Relaxed structures: Fe3Co2

Biaxial strain was applied to Fe3Co2 in the (100) plane. Positive strain is tensile. The atoms and the rest of the lattice relaxed, so that the only stress is the imposed one.

Fe3Co2 (Fmmm), -2% biaxial strain in the (100) plane, spin-polarized, relaxed in PBEsol (VASP):
{"group": "Fmmm", "cell": {"a": 2.863, "b": 3.868, "c": 19.377}, "sites": [["Co", "8i", 0, 0, 0.2007], ["Fe", "4a", 0, 0, 0], ["Fe", "8i", 0, 0, 0.3987]]}

Fe3Co2 (Fmmm), -1% biaxial strain in the (100) plane, spin-polarized, relaxed in PBEsol (VASP):
{"group": "Fmmm", "cell": {"a": 2.821, "b": 3.908, "c": 19.575}, "sites": [["Co", "8i", 0, 0, 0.2004], ["Fe", "4a", 0, 0, 0], ["Fe", "8i", 0, 0, 0.3988]]}

Fe3Co2 (Fmmm), +1% biaxial strain in the (100) plane, spin-polarized, relaxed in PBEsol (VASP):
{"group": "Fmmm", "cell": {"a": 2.75, "b": 3.987, "c": 19.97}, "sites": [["Co", "8i", 0, 0, 0.2002], ["Fe", "4a", 0, 0, 0], ["Fe", "8i", 0, 0, 0.3991]]}

Fe3Co2 (Fmmm), +2% biaxial strain in the (100) plane, spin-polarized, relaxed in PBEsol (VASP):
{"group": "Fmmm", "cell": {"a": 2.719, "b": 4.026, "c": 20.168}, "sites": [["Co", "8i", 0, 0, 0.2002], ["Fe", "4a", 0, 0, 0], ["Fe", "8i", 0, 0, 0.3991]]}

Fe3Co2 (Fmmm), +2% biaxial strain in the (100) plane, other dimensions held, spin-polarized, relaxed in PBEsol (VASP):
{"group": "Fmmm", "cell": {"a": 2.784, "b": 4.026, "c": 20.168}, "sites": [["Co", "8i", 0, 0, 0.2002], ["Fe", "4a", 0, 0, 0], ["Fe", "8i", 0, 0, 0.3989]]}
